Relaxed structures: MgIn2Ga9

One point defect at a time was put into MgIn2Ga9: Ga vacancy (site 1 of 4); In-on-Ga antisite (site 1 of 4); In vacancy. The perfect cell has 24 atoms. Its lattice was held, and the atoms relaxed.

MgIn2Ga9 (P4/mmm), relaxed in PBEsol:
{"group": "P4/mmm", "cell": {"a": 4.104, "c": 13.631}, "sites": [["Ga", "1c", 0.5, 0.5, 0], ["Ga", "2e", 0, 0.5, 0.5], ["Ga", "2h", 0.5, 0.5, 0.3236], ["Ga", "4i", 0, 0.5, 0.1561], ["In", "2g", 0, 0, 0.3286], ["Mg", "1a", 0, 0, 0]]}

MgIn2Ga9 (P4/mmm), relaxed in r2SCAN (doubtful: it relaxed to a cell whose proportions differ from the given one's by over 8%):
{"group": "P4/mmm", "cell": {"a": 3.971, "c": 15.032}, "sites": [["Ga", "1c", 0.5, 0.5, 0], ["Ga", "2e", 0, 0.5, 0.5], ["Ga", "2h", 0.5, 0.5, 0.28], ["Ga", "4i", 0, 0.5, 0.1477], ["In", "2g", 0, 0, 0.3468], ["Mg", "1a", 0, 0, 0]]}

A neutral Ga vacancy (site 1 of 4) in MgIn2Ga9 (P4/mmm), 24-atom cell, relaxed in PBEsol:
{"group": "I4/mmm", "cell": {"a": 5.803, "c": 27.262}, "sites": [["Ga", "2b", 0, 0, 0.5], ["Ga", "4e", 0, 0, 0.1639], ["Ga", "4e", 0, 0, 0.3519], ["Ga", "8f", 0.25, 0.25, 0.25], ["Ga", "16m", 0.2404, 0.2404, 0.0767], ["In", "8g", 0, 0.5, 0.165], ["Mg", "4c", 0, 0.5, 0]]}

A neutral Ga vacancy (site 1 of 4) in MgIn2Ga9 (P4/mmm), 24-atom cell, relaxed in r2SCAN (doubtful: it relaxed to a cell whose proportions differ from the given one's by over 8%):
{"group": "I4/mmm", "cell": {"a": 5.615, "c": 30.064}, "sites": [["Ga", "2b", 0, 0, 0.5], ["Ga", "4e", 0, 0, 0.1431], ["Ga", "4e", 0, 0, 0.3672], ["Ga", "8f", 0.25, 0.25, 0.25], ["Ga", "16m", 0.2438, 0.2438, 0.0725], ["In", "8g", 0, 0.5, 0.1712], ["Mg", "4c", 0, 0.5, 0]]}

A neutral In-on-Ga antisite (site 1 of 4) in MgIn2Ga9 (P4/mmm), 24-atom cell, relaxed in PBEsol:
{"group": "I4/mmm", "cell": {"a": 5.803, "c": 27.262}, "sites": [["Ga", "2b", 0, 0, 0.5], ["Ga", "4e", 0, 0, 0.1586], ["Ga", "4e", 0, 0, 0.3333], ["Ga", "8f", 0.25, 0.25, 0.25], ["Ga", "16m", 0.2437, 0.2437, 0.42], ["In", "2a", 0, 0, 0], ["In", "8g", 0, 0.5, 0.1656], ["Mg", "4c", 0, 0.5, 0]]}

A neutral In-on-Ga antisite (site 1 of 4) in MgIn2Ga9 (P4/mmm), 24-atom cell, relaxed in r2SCAN (doubtful: it relaxed to a cell whose proportions differ from the given one's by over 8%):
{"group": "I4/mmm", "cell": {"a": 5.615, "c": 30.064}, "sites": [["Ga", "2b", 0, 0, 0.5], ["Ga", "4e", 0, 0, 0.14], ["Ga", "4e", 0, 0, 0.3563], ["Ga", "8f", 0.25, 0.25, 0.25], ["Ga", "16m", 0.2457, 0.2457, 0.424], ["In", "2a", 0, 0, 0], ["In", "8g", 0, 0.5, 0.1739], ["Mg", "4c", 0, 0.5, 0]]}

A neutral In vacancy in MgIn2Ga9 (P4/mmm), 24-atom cell, relaxed in PBEsol:
{"group": "I4mm", "cell": {"a": 5.803, "c": 27.262}, "sites": [["Ga", "4b", 0, 0.5, 0.0059], ["Ga", "4b", 0, 0.5, 0.1622], ["Ga", "4b", 0, 0.5, 0.3471], ["Ga", "8c", 0.2373, 0.2373, 0.084], ["Ga", "8c", 0.2377, 0.2377, 0.2401], ["Ga", "8c", 0.2499, 0.2499, 0.4232], ["In", "2a", 0, 0, 0.3294], ["In", "2a", 0, 0, 0.6613], ["In", "2a", 0, 0, 0.8186], ["Mg", "2a", 0, 0, 0.0009], ["Mg", "2a", 0, 0, 0.506]]}

A neutral In vacancy in MgIn2Ga9 (P4/mmm), 24-atom cell, relaxed in r2SCAN (doubtful: it relaxed to a cell whose proportions differ from the given one's by over 8%):
{"group": "I4mm", "cell": {"a": 5.615, "c": 30.064}, "sites": [["Ga", "4b", 0, 0.5, 0.0059], ["Ga", "4b", 0, 0.5, 0.1609], ["Ga", "4b", 0, 0.5, 0.3632], ["Ga", "8c", 0.242, 0.242, 0.2335], ["Ga", "8c", 0.2437, 0.2437, 0.0808], ["Ga", "8c", 0.2482, 0.2482, 0.43], ["In", "2a", 0, 0, 0.3212], ["In", "2a", 0, 0, 0.6571], ["In", "2a", 0, 0, 0.8107], ["Mg", "2a", 0, 0, 0.0032], ["Mg", "2a", 0, 0, 0.5062]]}
